Computed properties of Er2CBr (P63/mmc)

This crystal was built from Gd2CBr (P63/mmc) by replacing Gd by Er.

Method
PBEsol: plane-wave DFT, gave the structure
HSE06: hybrid DFT, relaxed for itself
PET-OMat-S: machine-learned potential, relaxed for itself

Computing times, on virtual CPUs of a shared AMD EPYC server
Method | k-points | One run
PBEsol | 11×11×3 | 91 s on 2 CPUs
HSE06 | 9×9×3 | 4.4 min on 16 CPUs
HISS | 9×9×3 | 7.2 min on 16 CPUs
PET-OMat-S | n/a | under 1 s on 1 CPU
One run is the wall time to compute the 8-atom cell from scratch, at fixed geometry with those k-points, plus any analysis of its bands, orbitals and charges, which differs between methods.

The formation energy's elemental references include the Br2 molecule and diamond-cubic C. PBEsol: Without U the 4f levels lie too near the Fermi level. HSE06: An open 4f shell can settle in one of several states, which need not be the lowest. HSE06 tends to make a metal's bands too wide and its moments too large, so a GGA is often nearer to measurement. Bulk Er2CBr was computed with parallel spins. At its relaxed geometry under PBEsol, the lower of two antiparallel starts ends about 40 meV per magnetic atom higher, and no other order was tried.

Structure
The crystal is hexagonal (P63/mmc). Its primitive cell in POSCAR format:
Er2CBr
1.0
0 1.8309 -3.1712
0 1.8309 3.1712
13.7283 0 0
C Br Er
2 2 4
Direct
0 0 0
0 0 0.5
0.3333 0.6667 0.25
0.6667 0.3333 0.75
0.3333 0.6667 0.5912
0.6667 0.3333 0.4088
0.6667 0.3333 0.0912
0.3333 0.6667 0.9088

Stability
At 0 K, PET-OMat-S finds no imaginary vibration in a supercell of 32 atoms.

Properties
Property | PBEsol | HSE06 | PET-OMat-S
Formation energy (eV/atom) | −1.090 | n/a | −1.063
Spin moment per atom (μB) | 1.28 | 1.57 | n/a
Volume per atom (Å³) | 19.93 | 19.96 | 20.08
Bulk modulus (GPa) | n/a | n/a | 73

It has no band gap in PBEsol, and the states at the Fermi level are mainly Er f. It has none in HSE06 or HISS either. r2SCAN in a DFT program has no result, as it didn't converge within the allowed steps.